Relaxed structures: BaPdRhGe2

One point defect at a time was put into BaPdRhGe2: Rh vacancy; Ge-on-Rh antisite; H interstitial. The perfect cell has 25 atoms. Its lattice was held, and the atoms relaxed.

BaPdRhGe2 (I-4m2), relaxed in PBEsol:
{"group": "I-4m2", "cell": {"a": 4.113, "c": 12.409}, "sites": [["Ba", "2a", 0, 0, 0], ["Ge", "4e", 0, 0, 0.3583], ["Pd", "2d", 0, 0.5, 0.75], ["Rh", "2c", 0, 0.5, 0.25]]}

A neutral Rh vacancy in BaPdRhGe2 (I-4m2), 25-atom cell, relaxed in r2SCAN:
{"group": "I-4", "cell": {"a": 9.232, "c": 12.925}, "sites": [["Ba", "2d", 0, 0.5, 0.75], ["Ba", "8g", 0.1008, 0.8016, 0.2532], ["Ge", "4f", 0, 0.5, 0.1044], ["Ge", "8g", 0.092, 0.7991, 0.8945], ["Ge", "8g", 0.0962, 0.8161, 0.5868], ["Pd", "2a", 0, 0, 0], ["Pd", "8g", 0.1002, 0.3105, 0.5029], ["Rh", "8g", 0.1077, 0.2975, 0.0021]]}

A neutral Rh vacancy in BaPdRhGe2 (I-4m2), 25-atom cell, relaxed in PBEsol:
{"group": "I-4", "cell": {"a": 9.197, "c": 12.409}, "sites": [["Ba", "2d", 0, 0.5, 0.75], ["Ba", "8g", 0.1037, 0.8006, 0.2515], ["Ge", "4f", 0, 0.5, 0.1096], ["Ge", "8g", 0.0911, 0.7993, 0.8905], ["Ge", "8g", 0.0911, 0.8258, 0.586], ["Pd", "2a", 0, 0, 0], ["Pd", "8g", 0.1007, 0.313, 0.5026], ["Rh", "8g", 0.1094, 0.298, 0.0027]]}

A neutral Ge-on-Rh antisite in BaPdRhGe2 (I-4m2), 25-atom cell, relaxed in r2SCAN:
{"group": "I-4", "cell": {"a": 9.232, "c": 12.925}, "sites": [["Ba", "2d", 0, 0.5, 0.75], ["Ba", "8g", 0.0991, 0.8005, 0.2542], ["Ge", "2b", 0, 0, 0.5], ["Ge", "4f", 0, 0.5, 0.1042], ["Ge", "8g", 0.0974, 0.7975, 0.8962], ["Ge", "8g", 0.1081, 0.791, 0.606], ["Pd", "2a", 0, 0, 0], ["Pd", "8g", 0.0977, 0.3048, 0.5013], ["Rh", "8g", 0.1012, 0.2959, 0.0038]]}

A neutral Ge-on-Rh antisite in BaPdRhGe2 (I-4m2), 25-atom cell, relaxed in PBEsol:
{"group": "I-4", "cell": {"a": 9.197, "c": 12.409}, "sites": [["Ba", "2d", 0, 0.5, 0.75], ["Ba", "8g", 0.0984, 0.801, 0.2537], ["Ge", "2b", 0, 0, 0.5], ["Ge", "4f", 0, 0.5, 0.1099], ["Ge", "8g", 0.0969, 0.7964, 0.8919], ["Ge", "8g", 0.1076, 0.7902, 0.6117], ["Pd", "2a", 0, 0, 0], ["Pd", "8g", 0.0977, 0.3039, 0.5004], ["Rh", "8g", 0.1015, 0.2965, 0.0048]]}

A neutral H interstitial in BaPdRhGe2 (I-4m2), 25-atom cell, relaxed in r2SCAN:
26
Lattice="6.1931 2.0644 -6.4623 2.0644 -6.1931 -6.4623 -2.0644 6.1931 -6.4623" pbc="T T T"
Pd 6.193 0 -16.229
Rh 4.129 2.081 -16.22
Ge 6.191 2.067 -14.894
Ba 4.158 -0.015 -12.959
Ba 4.141 4.065 -12.995
Ge 2.064 2.064 -11.155
Ge 2.038 -2.093 -11.133
Ge 6.187 -2.034 -11.054
Ge 6.2 2.034 -11.054
Ge 2.091 6.222 -11.133
Pd 4.091 -2.07 -9.764
Rh 2.018 -0.006 -9.838
Pd 0.027 2.077 -9.764
Pd 4.102 2.052 -9.764
Rh 2.111 4.135 -9.838
Rh 6.193 0 -9.65
Ge 4.129 -4.129 -8.416
Ge 4.006 -0.009 -8.422
Ge 0.123 4.138 -8.422
Ge 4.131 4.127 -8.432
H 6.193 0 -7.981
Ba 2.053 -6.129 -6.532
Ba 2.035 -2.049 -6.497
Ba 2.064 2.064 -6.521
Pd 2.102 0.005 -3.302
Rh -0.001 2.048 -3.295

A neutral H interstitial in BaPdRhGe2 (I-4m2), 25-atom cell, relaxed in PBEsol:
26
Lattice="6.1694 2.0565 -6.2046 2.0565 -6.1694 -6.2046 -2.0565 6.1694 -6.2046" pbc="T T T"
Pd 6.169 0 -15.594
Rh 4.11 2.062 -15.578
Ba 4.133 4.034 -12.476
Ba 4.152 -0.015 -12.448
Ge 2.031 -2.075 -10.76
Ge 2.056 2.056 -10.776
Ge 2.082 6.188 -10.76
Ge 6.16 -2.033 -10.665
Pd 4.075 -2.063 -9.373
Rh 2.018 -0.004 -9.448
Pd 4.086 2.042 -9.374
Pd 0.027 2.071 -9.374
Rh 2.095 4.117 -9.448
Rh 6.169 0 -9.276
Ge 4.113 -4.113 -8.014
Ge 0.002 0 -8.048
Ge 4.005 -0.013 -8.019
Ge 0.108 4.126 -8.019
Ge 4.111 4.113 -8.048
H 6.169 0 -7.598
Ba 2.036 -6.09 -6.271
Ba 2.056 2.056 -6.264
Ba 2.018 -2.041 -6.243
Ge 0.009 -0.024 -4.46
Pd 2.095 0.006 -3.168
Rh 0.003 2.051 -3.169
